Relaxed structures: BaPtSi

The outermost plane of Pt on both faces of a (001) film of BaPtSi was replaced by Ga, Ge or Ag. The film has 18 atoms in its cell. They relaxed, at the in-plane lattice that an earlier step gave it.

A (001) film of BaPtSi, about 10 Å thick (on the ordered crystal's own axes), relaxed in PBEsol (VASP):
18
Lattice="6.6178 0 0 0 6.6178 0 0 0 21.7145" pbc="T T F"
Ba 2.572 5.89 6.573
Pt 1.157 2.029 6.722
Si 5.936 0.67 6.989
Si 2.725 2.752 8.246
Ba 5.871 4.072 8.235
Pt 4.289 1.025 8.566
Pt 2.219 4.38 9.853
Ba 0.755 0.784 10.115
Si 3.892 5.999 10.22
Si 0.583 3.928 11.494
Ba 4.064 2.525 11.599
Pt 5.528 5.546 11.861
Pt 0.98 2.284 13.149
Si 6.033 0.557 13.469
Ba 2.563 5.854 13.48
Si 2.627 2.639 14.726
Pt 4.466 1.28 14.992
Ba 5.881 4.037 15.141

A (001) film of BaPtSi, about 10 Å thick (on the ordered crystal's own axes), with Ga for the outermost Pt, relaxed in PBEsol (VASP):
18
Lattice="6.6178 0 0 0 6.6178 0 0 0 21.5142" pbc="T T F"
Ga 1.058 2.234 6.412
Ba 2.584 5.835 6.586
Si 6.045 0.608 6.929
Si 2.706 2.667 8.136
Ba 5.793 4.115 8.23
Pt 4.32 0.986 8.49
Pt 2.216 4.36 9.693
Ba 0.785 0.791 10.017
Si 3.908 5.959 10.135
Si 0.599 3.967 11.38
Ba 4.094 2.518 11.497
Pt 5.525 5.566 11.821
Pt 1.011 2.323 13.024
Ba 2.484 5.811 13.284
Si 6.015 0.642 13.378
Si 2.736 2.701 14.585
Ba 5.893 4.092 14.928
Ga 4.367 1.075 15.102

A (001) film of BaPtSi, about 10 Å thick (on the ordered crystal's own axes), with Ge for the outermost Pt, relaxed in PBEsol (VASP):
18
Lattice="6.6178 0 0 0 6.6178 0 0 0 21.5142" pbc="T T F"
Ge 1.112 2.138 6.355
Ba 2.636 5.893 6.499
Si 5.959 0.68 6.935
Si 2.648 2.671 8.143
Ba 5.822 4.091 8.179
Pt 4.289 1.031 8.536
Pt 2.249 4.378 9.699
Ba 0.771 0.784 9.992
Si 3.93 5.975 10.153
Si 0.621 3.952 11.361
Ba 4.08 2.525 11.522
Pt 5.558 5.549 11.815
Pt 0.98 2.278 12.979
Ba 2.513 5.836 13.335
Si 5.957 0.638 13.372
Si 2.65 2.628 14.579
Ba 5.945 4.033 15.015
Ge 4.421 1.171 15.159

A (001) film of BaPtSi, about 10 Å thick (on the ordered crystal's own axes), with Ag for the outermost Pt, relaxed in PBEsol (VASP):
18
Lattice="6.6178 0 0 0 6.6178 0 0 0 21.5142" pbc="T T F"
Ba 2.614 5.716 6.527
Ag 1.093 1.998 6.582
Si 5.889 0.387 6.803
Si 2.79 2.75 8.159
Ba 5.847 4.063 8.222
Pt 4.304 0.978 8.413
Pt 2.239 4.367 9.766
Ba 0.748 0.781 9.99
Si 3.891 6.012 10.109
Si 0.583 3.915 11.406
Ba 4.057 2.528 11.524
Pt 5.548 5.56 11.748
Pt 0.996 2.33 13.101
Ba 2.538 5.864 13.292
Si 6.099 0.559 13.355
Si 2.58 2.922 14.711
Ag 4.402 1.311 14.933
Ba 5.923 4.211 14.987
